Triclinic Zn2Si2PSb2As from first principles

This crystal was modelled from Zn2Si2PAs3 (C2) by replacing 66.7% of the As by Sb in an ordered pattern, then rearranging the P and Sb atoms into a pattern of space group P1.

Method
We optimised the atoms and lattice with plane-wave HSE06 in VASP. For comparison we relaxed it with r2SCAN (VASP).

Computing times, on virtual CPUs of a shared Intel Xeon server
Method | k-points | One run
HSE06 (VASP) | 3×3×2 | 10 min on 16 CPUs
r2SCAN (VASP) | 4×4×3 | 3.6 min on 8 CPUs
rMS-RPBEl (VASP) | 4×4×3 | 6.3 min on 4 CPUs
HSE12 (VASP) | 2×2×2 | 3.5 min on 8 CPUs
One run is the wall time to compute the 16-atom cell from scratch, at fixed geometry with those k-points, plus any analysis of its bands, orbitals and charges, which differs between methods. Semilocal runs correct the energies, forces and stresses of HSE06 (VASP) for a coarse k-mesh, and a single run's time leaves them out.

Spin-orbit coupling is left out of the properties listed below, though the crystal holds Sb. The formation energy's elemental references include orthorhombic P. The HSE06 k-mesh is coarse, which can put its gap about 0.05 eV off.

Structure
The crystal is triclinic (P1). Its primitive cell in extended XYZ format, in Å:
16
Lattice="-2.9338 -6.3536 -0.0512 2.8835 -3.7349 5.0993 -5.8252 2.5765 5.1804" pbc="T T T"
Si -5.697 -4.351 6.973
Si -0.044 -4.363 6.941
Si 0.037 -3.312 3.181
Si -3.059 -6.831 8.275
P -4.47 -2.48 7.646
P -4.394 -6.199 6.537
Sb -4.412 -5.049 2.568
Sb -1.39 -2.539 1.215
Sb -1.433 -7.63 3.739
Sb -4.36 -1.222 3.835
Zn -2.957 -5.646 4.69
Zn -2.938 -2.901 9.459
Zn -2.823 -1.772 5.923
Zn -2.78 -4.602 0.593
As -7.113 -3.816 5.102
As -1.383 -3.733 5.099

Properties
Property | HSE06 | r2SCAN
Band gap (eV) | 0.95 | 0.55
Formation energy (eV/atom) | −0.132 | −0.124
Volume per atom (Å³) | 23.73 | 23.64

In HSE06 the gap is direct in this ordered cell. PBEsol in the program VASP disagrees on the band gap, giving 0.19 eV. Local-orbital PBEsol in the program GPAW disagrees on the band gap, giving 0.25 eV.

Stability
At 0 K, the machine-learned potential PET-MAD-S 1.6 finds no imaginary vibration in a supercell of 32 atoms. In HSE06 another ordering, of space group P1, lies 22 meV/atom lower.